Relaxed structures: TiC

In TiC, every Ti atom was replaced by V, Nb or Hf. Each began in the structure of TiC, and the atoms and the lattice relaxed within its symmetry.

VC (Fm-3m), relaxed in AM05 (VASP):
{"group": "Fm-3m", "cell": {"a": 4.112}, "sites": [["C", "4b", 0, 0, 0.5], ["V", "4a", 0, 0, 0]]}

NbC (Fm-3m), relaxed in AM05 (VASP):
{"group": "Fm-3m", "cell": {"a": 4.44}, "sites": [["C", "4b", 0, 0, 0.5], ["Nb", "4a", 0, 0, 0]]}

NbC (Fm-3m), relaxed in rev-vdW-DF2 (CP2K):
{"group": "Fm-3m", "cell": {"a": 4.491}, "sites": [["C", "4b", 0, 0, 0.5], ["Nb", "4a", 0, 0, 0]]}

HfC (Fm-3m), relaxed in rev-vdW-DF2 (CP2K):
{"group": "Fm-3m", "cell": {"a": 4.629}, "sites": [["C", "4b", 0, 0, 0.5], ["Hf", "4a", 0, 0, 0]]}

VC (Fm-3m), held on the lattice of TiC, relaxed in PBEsol (Quantum ESPRESSO):
{"group": "Fm-3m", "cell": {"a": 4.293}, "sites": [["C", "4b", 0, 0, 0.5], ["V", "4a", 0, 0, 0]]}

VC (Fm-3m), held on the lattice of TiC, relaxed in AM05 (VASP):
{"group": "Fm-3m", "cell": {"a": 4.289}, "sites": [["C", "4b", 0, 0, 0.5], ["V", "4a", 0, 0, 0]]}

VC (Fm-3m), held on the lattice of TiC, relaxed in r2SCAN (VASP):
{"group": "Fm-3m", "cell": {"a": 4.333}, "sites": [["C", "4b", 0, 0, 0.5], ["V", "4a", 0, 0, 0]]}

VC (Fm-3m), held on the lattice of TiC, relaxed in rev-vdW-DF2 (CP2K):
{"group": "Fm-3m", "cell": {"a": 4.324}, "sites": [["C", "4b", 0, 0, 0.5], ["V", "4a", 0, 0, 0]]}
